Relaxed structures: SiSe2

A uniaxial stress strained SiSe2 along [100]. Positive strain is tensile. The atoms and the rest of the lattice relaxed, so that the only stress is the imposed one.

SiSe2 (Ibam), relaxed in HSE06+D3 (VASP):
{"group": "Ibam", "cell": {"a": 5.887, "b": 10.435, "c": 5.853}, "sites": [["Se", "8j", 0.2113, 0.1168, 0.5], ["Si", "4a", 0, 0, 0.25]]}

SiSe2 (Ibam), -1.5% uniaxial strain along [100], relaxed in HSE06+D3 (VASP):
{"group": "Ibam", "cell": {"a": 5.796, "b": 10.553, "c": 5.851}, "sites": [["Se", "8j", 0.2131, 0.1164, 0.5], ["Si", "4a", 0, 0, 0.25]]}

SiSe2 (Ibam), -1.5% uniaxial strain along [100], relaxed in rev-vdW-DF2 (VASP) (doubtful: it relaxed to a cell whose proportions differ from the given one's by over 8%):
{"group": "Ibam", "cell": {"a": 5.882, "b": 9.554, "c": 5.89}, "sites": [["Se", "8j", 0.222, 0.126, 0.5], ["Si", "4a", 0, 0, 0.25]]}

SiSe2 (Ibam), -1.5% uniaxial strain along [100], relaxed in r2SCAN+D3(BJ) (VASP) (doubtful: it relaxed to a cell whose proportions differ from the given one's by over 8%):
{"group": "Ibam", "cell": {"a": 5.855, "b": 9.801, "c": 5.834}, "sites": [["Se", "8j", 0.2175, 0.1229, 0.5], ["Si", "4a", 0, 0, 0.25]]}

SiSe2 (Ibam), -0.75% uniaxial strain along [100], relaxed in HSE06+D3 (VASP):
{"group": "Ibam", "cell": {"a": 5.84, "b": 10.492, "c": 5.852}, "sites": [["Se", "8j", 0.2122, 0.1166, 0.5], ["Si", "4a", 0, 0, 0.25]]}

SiSe2 (Ibam), -0.75% uniaxial strain along [100], relaxed in rev-vdW-DF2 (VASP) (doubtful: it relaxed to a cell whose proportions differ from the given one's by over 8%):
{"group": "Ibam", "cell": {"a": 5.927, "b": 9.488, "c": 5.893}, "sites": [["Se", "8j", 0.2211, 0.1263, 0.5], ["Si", "4a", 0, 0, 0.25]]}

SiSe2 (Ibam), -0.75% uniaxial strain along [100], relaxed in r2SCAN+D3(BJ) (VASP) (doubtful: it relaxed to a cell whose proportions differ from the given one's by over 8%):
{"group": "Ibam", "cell": {"a": 5.899, "b": 9.735, "c": 5.836}, "sites": [["Se", "8j", 0.2165, 0.1232, 0.5], ["Si", "4a", 0, 0, 0.25]]}

SiSe2 (Ibam), +0.75% uniaxial strain along [100], relaxed in HSE06+D3 (VASP):
{"group": "Ibam", "cell": {"a": 5.928, "b": 10.377, "c": 5.853}, "sites": [["Se", "8j", 0.2103, 0.1172, 0.5], ["Si", "4a", 0, 0, 0.25]]}

SiSe2 (Ibam), +0.75% uniaxial strain along [100], relaxed in rev-vdW-DF2 (VASP) (doubtful: it relaxed to a cell whose proportions differ from the given one's by over 8%):
{"group": "Ibam", "cell": {"a": 6.016, "b": 9.365, "c": 5.899}, "sites": [["Se", "8j", 0.2189, 0.127, 0.5], ["Si", "4a", 0, 0, 0.25]]}

SiSe2 (Ibam), +0.75% uniaxial strain along [100], relaxed in r2SCAN+D3(BJ) (VASP) (doubtful: it relaxed to a cell whose proportions differ from the given one's by over 8%):
{"group": "Ibam", "cell": {"a": 5.988, "b": 9.608, "c": 5.842}, "sites": [["Se", "8j", 0.2144, 0.124, 0.5], ["Si", "4a", 0, 0, 0.25]]}

SiSe2 (Ibam), +1.5% uniaxial strain along [100], relaxed in HSE06+D3 (VASP):
{"group": "Ibam", "cell": {"a": 5.973, "b": 10.322, "c": 5.854}, "sites": [["Se", "8j", 0.2093, 0.1175, 0.5], ["Si", "4a", 0, 0, 0.25]]}

SiSe2 (Ibam), +1.5% uniaxial strain along [100], relaxed in rev-vdW-DF2 (VASP) (doubtful: it relaxed to a cell whose proportions differ from the given one's by over 8%):
{"group": "Ibam", "cell": {"a": 6.061, "b": 9.307, "c": 5.903}, "sites": [["Se", "8j", 0.2178, 0.1274, 0.5], ["Si", "4a", 0, 0, 0.25]]}

SiSe2 (Ibam), +1.5% uniaxial strain along [100], relaxed in r2SCAN+D3(BJ) (VASP) (doubtful: it relaxed to a cell whose proportions differ from the given one's by over 8%):
{"group": "Ibam", "cell": {"a": 6.033, "b": 9.55, "c": 5.845}, "sites": [["Se", "8j", 0.2133, 0.1244, 0.5], ["Si", "4a", 0, 0, 0.25]]}

SiSe2 (Ibam), +1.5% uniaxial strain along [100], other dimensions held, relaxed in HSE06+D3 (VASP):
{"group": "Ibam", "cell": {"a": 5.973, "b": 10.438, "c": 5.853}, "sites": [["Se", "8j", 0.2087, 0.1165, 0.5], ["Si", "4a", 0, 0, 0.25]]}

SiSe2 (Ibam), +1.5% uniaxial strain along [100], other dimensions held, relaxed in rev-vdW-DF2 (VASP) (doubtful: it relaxed to a cell whose proportions differ from the given one's by over 8%):
{"group": "Ibam", "cell": {"a": 6.061, "b": 9.423, "c": 5.896}, "sites": [["Se", "8j", 0.2169, 0.1266, 0.5], ["Si", "4a", 0, 0, 0.25]]}

SiSe2 (Ibam), +1.5% uniaxial strain along [100], other dimensions held, relaxed in r2SCAN+D3(BJ) (VASP) (doubtful: it relaxed to a cell whose proportions differ from the given one's by over 8%):
{"group": "Ibam", "cell": {"a": 6.033, "b": 9.669, "c": 5.839}, "sites": [["Se", "8j", 0.2125, 0.1236, 0.5], ["Si", "4a", 0, 0, 0.25]]}
